Relaxed structures: YNbO4

In YNbO4, every Y atom was replaced by Al, Sc or Lu. Each began in the structure of YNbO4, and the atoms and the lattice relaxed within its symmetry.

AlNbO4 (P21), relaxed in PBE (VASP):
{"group": "P2_1", "cell": {"a": 4.934, "b": 4.756, "c": 5.179, "beta": 97.3}, "sites": [["Al", "2a", 0.2489, 0.4885, 0.4385], ["Nb", "2a", 0.2755, 0.0525, 0.9614], ["O", "2a", 0.0497, 0.2999, 0.1363], ["O", "2a", 0.0842, 0.2177, 0.6331], ["O", "2a", 0.4036, 0.7137, 0.1672], ["O", "2a", 0.4654, 0.7278, 0.6819]]}

ScNbO4 (P21), relaxed in PBE (VASP):
{"group": "P2_1", "cell": {"a": 5.069, "b": 5.087, "c": 5.27, "beta": 99.95}, "sites": [["Nb", "2a", 0.2803, 0.0595, 0.9588], ["O", "2a", 0.049, 0.3062, 0.0898], ["O", "2a", 0.0876, 0.1566, 0.613], ["O", "2a", 0.4392, 0.7651, 0.2103], ["O", "2a", 0.455, 0.7497, 0.743], ["Sc", "2a", 0.2753, 0.4629, 0.4596]]}

LuNbO4 (P21), relaxed in PBE (VASP):
{"group": "P2_1", "cell": {"a": 5.173, "b": 5.168, "c": 5.36, "beta": 99.21}, "sites": [["Lu", "2a", 0.2755, 0.4727, 0.4591], ["Nb", "2a", 0.2819, 0.0613, 0.961], ["O", "2a", 0.0464, 0.2976, 0.0835], ["O", "2a", 0.1059, 0.1419, 0.6178], ["O", "2a", 0.4382, 0.7726, 0.2073], ["O", "2a", 0.4598, 0.7539, 0.7536]]}

ScNbO4 (P21), held on the lattice of YNbO4, relaxed in PBE (VASP):
{"group": "P2_1", "cell": {"a": 5.243, "b": 5.221, "c": 5.427, "beta": 98.31}, "sites": [["Nb", "2a", 0.2808, 0.0687, 0.9653], ["O", "2a", 0.0491, 0.2914, 0.1001], ["O", "2a", 0.0898, 0.1633, 0.6313], ["O", "2a", 0.4464, 0.7679, 0.1871], ["O", "2a", 0.4692, 0.749, 0.7253], ["Sc", "2a", 0.2672, 0.4596, 0.4608]]}
